Cubic Hf6Co7Al16 from first principles

The starting structure is Materials Project mp-1193847.

Method
VASP relaxed the atoms and the lattice in PBE, with PBE PAW potentials (Al, Co, Hf_pv), a 520 eV cutoff, Gaussian smearing of 0.1 eV and 4×4×4 k-points along the computed cell's own vectors. The spins are collinear and spin–orbit coupling is left out, so no moment has an orbital part. An atom's moment is the part within a sphere round it, so the atoms' moments needn't add up to the cell's.

Computing times, on virtual CPUs of a shared server
Method | k-points | Work | Runs | Total CPU time
PBE (VASP) | 4×4×4 | 1 cell of 29 atoms, relaxed | 4 | 4.5 h
A total includes any relaxation, mostly from another method's geometry, and further runs for band edges, spin states, other properties or references, whose cells and meshes can differ.

The PBE formation energy is against the pure elements, each relaxed by the same method, and has no fitted corrections. In a test on known compounds, such values lay typically 0.05 eV per atom from measured enthalpies, and over 0.18 in one case of ten. It doesn't show whether the crystal is stable against other compounds.

Results
Net spin moment of the 29-atom cell: PBE gives 0.03 μB
Formation energy: PBE gives −0.545 eV/atom
Volume: PBE gives 14.84 Å³ per atom

In PBE the state given has no atom with a moment of 0.1 μB or more, and no gap or one of under 0.1 eV. Its spins started with sizes of 2.5 μB on Co. The crystal was first relaxed from a start with parallel spins, and two other patterns of signs were then tried at that geometry. Both ended with much the same moments as the first. An order that wasn't tried may lie lower. The relaxation kept the symmetry of the atoms and their starting spins. Any distortions of under 0.02 Å were then averaged out.

Structure
The crystal is cubic (Fm-3m). Its 29-atom cell in extended XYZ format, in Å:
29
Lattice="0 5.9925 5.9925 5.9925 0 5.9925 5.9925 5.9925 0" pbc="T T T"
Al 7.412 7.412 10.566
Al 7.412 10.566 7.412
Al 10.566 7.412 7.412
Al 10.566 10.566 10.566
Al 4.573 4.573 1.42
Al 4.573 1.42 4.573
Al 1.42 4.573 4.573
Al 1.42 1.42 1.42
Al 4.019 4.019 7.966
Al 4.019 7.966 4.019
Al 7.966 4.019 4.019
Al 7.966 7.966 7.966
Al 7.966 7.966 4.019
Al 7.966 4.019 7.966
Al 4.019 7.966 7.966
Al 4.019 4.019 4.019
Co 0 0 0
Co 2.996 2.996 0
Co 2.996 5.993 2.996
Co 5.993 2.996 2.996
Co 2.996 2.996 5.993
Co 2.996 0 2.996
Co 0 2.996 2.996
Hf 5.993 5.993 8.285
Hf 5.993 3.7 5.993
Hf 3.7 5.993 5.993
Hf 5.993 5.993 3.7
Hf 5.993 8.285 5.993
Hf 8.285 5.993 5.993

Spin moments in μB, in the same order of atoms:
PBE: 0.00 0.00 0.00 0.00 0.00 0.00 0.00 0.00 0.00 0.00 0.00 0.00 0.00 0.00 0.00 0.00 0.00 0.00 0.00 0.00 0.00 0.00 0.00 0.00 0.00 0.00 0.00 0.00 0.00